Relaxed structures: RaSrSeTe

In RaSrSeTe, a fraction x of the Sr atoms was replaced by Ca. Every composition used one cell of 12 atoms with 3 of these sites, and the atoms and the lattice relaxed.

RaSrSeTe (R3m), relaxed in r2SCAN (our DFT code):
{"group": "R3m", "cell": {"a": 4.776, "c": 23.588}, "sites": [["Ra", "3a", 0, 0, 0.9999], ["Se", "3a", 0, 0, 0.2487], ["Sr", "3a", 0, 0, 0.5096], ["Te", "3a", 0, 0, 0.7621]]}

RaSrSeTe (R3m), relaxed in AM05 (VASP):
{"group": "R3m", "cell": {"a": 4.732, "c": 23.381}, "sites": [["Ra", "3a", 0, 0, 0.0001], ["Se", "3a", 0, 0, 0.7511], ["Sr", "3a", 0, 0, 0.4905], ["Te", "3a", 0, 0, 0.2382]]}

Ra3Sr2CaSe3Te3 (Cm), relaxed in PBEsol (our DFT code):
{"group": "Cm", "cell": {"a": 8.084, "b": 14.0, "c": 8.152, "beta": 109.32}, "sites": [["Ca", "2a", 0.3428, 0.5, 0.529], ["Ra", "2a", 0.332, 0, 0.9993], ["Ra", "4b", 0.3335, 0.332, 0.9991], ["Se", "2a", 0.0879, 0.5, 0.7434], ["Se", "4b", 0.077, 0.1633, 0.7413], ["Sr", "4b", 0.343, 0.1663, 0.5287], ["Te", "2a", 0.089, 0, 0.2897], ["Te", "4b", 0.1008, 0.337, 0.291]]}

Ra3Sr2CaSe3Te3 (Cm), relaxed in AM05 (VASP):
{"group": "Cm", "cell": {"a": 8.129, "b": 14.079, "c": 8.196, "beta": 109.32}, "sites": [["Ca", "2a", 0.324, 0.5, 0.4712], ["Ra", "2a", 0.3347, 0, 0.0005], ["Ra", "4b", 0.333, 0.3322, 0.0007], ["Se", "2a", 0.0783, 0, 0.2562], ["Se", "4b", 0.0895, 0.3369, 0.2578], ["Sr", "4b", 0.3237, 0.1663, 0.4717], ["Te", "2a", 0.078, 0.5, 0.7105], ["Te", "4b", 0.0659, 0.1629, 0.7096]]}

Ra3SrCa2Se3Te3 (Cm), relaxed in PBEsol (our DFT code):
{"group": "Cm", "cell": {"a": 8.015, "b": 13.882, "c": 8.093, "beta": 109.29}, "sites": [["Ca", "4b", 0.0095, 0.1671, 0.5286], ["Ra", "2a", 0.0005, 0, 0.9988], ["Ra", "4b", 0.4991, 0.1652, 0.9989], ["Se", "2a", 0.2388, 0, 0.7366], ["Se", "4b", 0.2496, 0.3299, 0.7388], ["Sr", "2a", 0.0097, 0.5, 0.5286], ["Te", "2a", 0.273, 0.5, 0.296], ["Te", "4b", 0.2611, 0.1703, 0.2946]]}

RaCaSeTe (R3m), relaxed in r2SCAN (our DFT code):
{"group": "R3m", "cell": {"a": 4.654, "c": 23.09}, "sites": [["Ca", "3a", 0, 0, 0.4908], ["Ra", "3a", 0, 0, 0.0004], ["Se", "3a", 0, 0, 0.7551], ["Te", "3a", 0, 0, 0.2335]]}

RaCaSeTe (R3m), relaxed in PBEsol (our DFT code):
{"group": "R3m", "cell": {"a": 4.587, "c": 22.743}, "sites": [["Ca", "3a", 0, 0, 0.4905], ["Ra", "3a", 0, 0, 0.0005], ["Se", "3a", 0, 0, 0.7553], ["Te", "3a", 0, 0, 0.2335]]}

RaCaSeTe (R3m), relaxed in AM05 (VASP):
{"group": "R3m", "cell": {"a": 4.611, "c": 22.849}, "sites": [["Ca", "3a", 0, 0, 0.4906], ["Ra", "3a", 0, 0, 0.0004], ["Se", "3a", 0, 0, 0.7551], ["Te", "3a", 0, 0, 0.2336]]}
